Relaxed structures: CdZn3SeTe3

In CdZn3SeTe3, a fraction x of the Se atoms was replaced by S. Every composition used one cell of 16 atoms with 2 of these sites, and the atoms and the lattice relaxed.

CdZn3SeTe3 (Cm), relaxed in HSE06 (VASP):
{"group": "Cm", "cell": {"a": 7.522, "b": 4.346, "c": 14.389, "beta": 100.05}, "sites": [["Cd", "2a", 0.1283, 0, 0.3845], ["Se", "2a", 0.3159, 0.5, 0.4477], ["Te", "2a", 0.0612, 0.5, 0.6841], ["Te", "2a", 0.0617, 0, 0.1844], ["Te", "2a", 0.311, 0, 0.9341], ["Zn", "2a", 0.1236, 0.5, 0.8716], ["Zn", "2a", 0.3739, 0.5, 0.6219], ["Zn", "2a", 0.3743, 0, 0.1217]]}

CdZn3SeTe3 (Cm), relaxed in PBEsol (VASP):
{"group": "Cm", "cell": {"a": 7.437, "b": 4.298, "c": 14.234, "beta": 100.06}, "sites": [["Cd", "2a", 0.1282, 0, 0.3841], ["Se", "2a", 0.3162, 0.5, 0.4483], ["Te", "2a", 0.0611, 0, 0.1838], ["Te", "2a", 0.0615, 0.5, 0.6844], ["Te", "2a", 0.3113, 0, 0.9341], ["Zn", "2a", 0.1238, 0.5, 0.8716], ["Zn", "2a", 0.3737, 0, 0.1214], ["Zn", "2a", 0.3742, 0.5, 0.6224]]}

CdZn3SeTe3 (Cm), relaxed in r2SCAN (VASP):
{"group": "Cm", "cell": {"a": 7.493, "b": 4.329, "c": 14.34, "beta": 100.07}, "sites": [["Cd", "2a", 0.1287, 0, 0.3844], ["Se", "2a", 0.3167, 0.5, 0.4488], ["Te", "2a", 0.0608, 0.5, 0.6843], ["Te", "2a", 0.0622, 0, 0.1837], ["Te", "2a", 0.3107, 0, 0.9338], ["Zn", "2a", 0.123, 0.5, 0.8714], ["Zn", "2a", 0.3734, 0.5, 0.6226], ["Zn", "2a", 0.3746, 0, 0.121]]}

Cd2Zn6SeSTe6 (Cm), relaxed in PBEsol (VASP):
{"group": "Cm", "cell": {"a": 27.943, "b": 4.278, "c": 7.402, "beta": 95.02}, "sites": [["Cd", "2a", 0.3054, 0.5, 0.9444], ["Cd", "2a", 0.3064, 0, 0.4266], ["S", "2a", 0.2761, 0, 0.0912], ["Se", "2a", 0.2763, 0.5, 0.5933], ["Te", "2a", 0.032, 0.5, 0.8442], ["Te", "2a", 0.0338, 0, 0.3443], ["Te", "2a", 0.1584, 0, 0.7218], ["Te", "2a", 0.1595, 0.5, 0.2172], ["Te", "2a", 0.4063, 0.5, 0.9707], ["Te", "2a", 0.4073, 0, 0.4674], ["Zn", "2a", 0.0643, 0, 0.6898], ["Zn", "2a", 0.0652, 0.5, 0.1865], ["Zn", "2a", 0.1889, 0.5, 0.5624], ["Zn", "2a", 0.1927, 0, 0.0643], ["Zn", "2a", 0.4376, 0, 0.8129], ["Zn", "2a", 0.4397, 0.5, 0.313]]}

Cd2Zn6SeSTe6 (Cm), relaxed in r2SCAN (VASP):
{"group": "Cm", "cell": {"a": 28.154, "b": 4.31, "c": 7.457, "beta": 95.0}, "sites": [["Cd", "2a", 0.3052, 0.5, 0.9445], ["Cd", "2a", 0.3064, 0, 0.4271], ["S", "2a", 0.2758, 0, 0.0915], ["Se", "2a", 0.2761, 0.5, 0.5934], ["Te", "2a", 0.0321, 0.5, 0.8448], ["Te", "2a", 0.0339, 0, 0.3451], ["Te", "2a", 0.1585, 0, 0.7211], ["Te", "2a", 0.1594, 0.5, 0.2168], ["Te", "2a", 0.4064, 0.5, 0.9704], ["Te", "2a", 0.4075, 0, 0.4671], ["Zn", "2a", 0.0645, 0, 0.6909], ["Zn", "2a", 0.0651, 0.5, 0.1871], ["Zn", "2a", 0.1889, 0.5, 0.5615], ["Zn", "2a", 0.1925, 0, 0.0636], ["Zn", "2a", 0.4378, 0, 0.8124], ["Zn", "2a", 0.4399, 0.5, 0.3126]]}

CdZn3STe3 (Cm), relaxed in HSE06 (VASP):
{"group": "Cm", "cell": {"a": 7.452, "b": 4.305, "c": 14.208, "beta": 100.08}, "sites": [["Cd", "2a", 0.1311, 0, 0.3921], ["S", "2a", 0.3158, 0.5, 0.4467], ["Te", "2a", 0.0596, 0.5, 0.6799], ["Te", "2a", 0.0633, 0, 0.1891], ["Te", "2a", 0.3112, 0, 0.9344], ["Zn", "2a", 0.1229, 0.5, 0.8695], ["Zn", "2a", 0.3712, 0.5, 0.6143], ["Zn", "2a", 0.375, 0, 0.124]]}

CdZn3STe3 (Cm), relaxed in PBEsol (VASP):
{"group": "Cm", "cell": {"a": 7.367, "b": 4.257, "c": 14.046, "beta": 100.11}, "sites": [["Cd", "2a", 0.1308, 0, 0.3922], ["S", "2a", 0.3157, 0.5, 0.447], ["Te", "2a", 0.0597, 0.5, 0.6799], ["Te", "2a", 0.0633, 0, 0.1888], ["Te", "2a", 0.3114, 0, 0.9343], ["Zn", "2a", 0.123, 0.5, 0.8694], ["Zn", "2a", 0.3712, 0.5, 0.6146], ["Zn", "2a", 0.3749, 0, 0.1238]]}

CdZn3STe3 (Cm), relaxed in r2SCAN (VASP):
{"group": "Cm", "cell": {"a": 7.423, "b": 4.289, "c": 14.154, "beta": 100.1}, "sites": [["Cd", "2a", 0.1319, 0, 0.3922], ["S", "2a", 0.3168, 0.5, 0.4476], ["Te", "2a", 0.0596, 0.5, 0.6799], ["Te", "2a", 0.0628, 0, 0.1886], ["Te", "2a", 0.3109, 0, 0.9341], ["Zn", "2a", 0.1225, 0.5, 0.8693], ["Zn", "2a", 0.3711, 0.5, 0.6148], ["Zn", "2a", 0.3743, 0, 0.1235]]}
